Orthorhombic Co3Zn from first principles

Co3Zn was built from Rh3Zn (Imm2) by replacing Rh by Co.

How was it computed?
The geometry is from PBEsol (VASP, 450 eV cutoff) under symmetry constraints. Single-point runs followed with r2SCAN (VASP). Values from the machine-learned potential MACE-MPA-0 follow a separate relaxation.

Computing times, on virtual CPUs of a shared Intel Xeon server
Method | k-points | One run
PBEsol (VASP) | 14×14×14 | 3.2 min on 2 CPUs
r2SCAN (VASP) | 14×14×14 | 5.5 min on 8 CPUs
MACE-MPA-0 | n/a | under 1 s on 1 CPU
One run is the wall time to compute the 4-atom cell from scratch, at fixed geometry with those k-points, plus any analysis of its bands, orbitals and charges, which differs between methods.

The Fermi velocity is from interpolated bands, which at times puts it 10 to 20% too low. The density of states is a broadened average over interpolated bands, and can be 20% or more from the value at the Fermi level itself. Bulk Co3Zn was computed with parallel spins. At its relaxed geometry under PBEsol, the lower of two antiparallel starts ends about 65 meV per magnetic atom higher, and no other order was tried.

What does the calculation predict?
Property | Method and value
Formation energy (eV/atom) | PBEsol gives 0.050, MACE-MPA-0 gives 0.042
Spin moment per atom (μB) | PBEsol gives 1.05, r2SCAN gives 1.27
Volume per atom (Å³) | PBEsol gives 10.92, MACE-MPA-0 gives 11.61
Bulk modulus (GPa) | MACE-MPA-0 gives 173
Density of states at E_F (states/eV per atom) | PBEsol gives 1.11, r2SCAN gives 0.76
Mean Fermi velocity (10⁵ m/s) | PBEsol gives 2.2, r2SCAN gives 2.9

It has no band gap in PBEsol, and the states at the Fermi level are mainly Co d.

What is known of its stability?
At 0 K, MACE-MPA-0 finds no imaginary vibration in a supercell of 64 atoms. In PBEsol it is unstable against its elements.

Where are the atoms?
The crystal is orthorhombic (Imm2). Its primitive cell in fractional coordinates:
a, b, c = 2.549, 4.219, 4.749 Å; α, β, γ = 63.63°, 105.57°, 90°
Zn 0.5 0.4697 0
Co 0 0.9733 0
Co 0.2572 0.0835 0.5144
Co 0.7428 0.5979 0.4856